Relaxed structures: AgGaAsBr

Films of AgGaAsBr with (010) faces were cut to different thicknesses. Each has the bulk's composition, and bare surfaces. Indices refer to the conventional cell of the ordered crystal (Cc). The in-plane lattice was held at the bulk's, and all atoms relaxed.

The (010) surface of AgGaAsBr (Cc), 4.2 Å film, relaxed in PBEsol (GPAW):
8
Lattice="7.3726 0.0034 0 -1.9533 6.7549 0 0 0 15.7711" pbc="T T F"
As 6.284 0.831 6.532
Br 1.083 4.285 6.649
Ga -0.831 2.954 7.624
Ag 4.228 0.529 7.846
Ag 3.251 3.906 7.925
Ga -1.807 6.331 8.147
Br 2.06 0.907 9.122
As 5.307 4.208 9.239

The (010) surface of AgGaAsBr (Cc), 8.3 Å film, relaxed in PBEsol (GPAW):
16
Lattice="7.3726 0.0034 0 -1.9533 6.7549 0 0 0 19.9225" pbc="T T F"
As 6.644 0.878 6.508
Br 1.021 4.425 6.532
Ga -0.81 3.044 7.541
Ag 4.497 0.193 7.596
Ag 2.698 4.08 8.541
Ga 5.277 6.47 8.517
As 5.149 4.152 9.129
Br 2.472 0.713 9.182
Br 6.158 0.715 10.741
As 1.462 4.151 10.794
Ag -0.988 4.079 11.382
Ga 1.591 6.468 11.405
Ag 0.81 0.191 12.326
Ga 2.876 3.045 12.381
As 2.958 0.877 13.415
Br 4.707 4.427 13.39

The (010) surface of AgGaAsBr (Cc), 12.5 Å film, relaxed in PBEsol (GPAW):
24
Lattice="7.3726 0.0034 0 -1.9533 6.7549 0 0 0 24.0738" pbc="T T F"
As 6.611 0.874 6.468
Br 1.107 4.381 6.549
Ga -0.772 3.029 7.529
Ag 4.484 0.162 7.591
Ag 2.788 4.031 8.534
Ga 5.331 6.47 8.45
As 5.224 4.17 9.124
Br 2.426 0.734 9.16
Br 6.045 0.742 10.649
As 1.65 4.202 10.819
Ag -0.786 3.972 11.261
Ga 1.651 6.541 11.331
Ga 2.628 3.164 12.743
Ag 0.191 0.595 12.813
As 2.627 0.825 13.255
Br 5.068 4.119 13.425
Br 1.449 4.111 14.914
As 6.2 0.792 14.95
Ag 3.765 0.653 15.54
Ga 6.308 3.092 15.624
Ag 3.507 3.539 16.483
Ga -1.749 6.407 16.545
Br 2.084 1.003 17.525
As 5.634 4.252 17.606
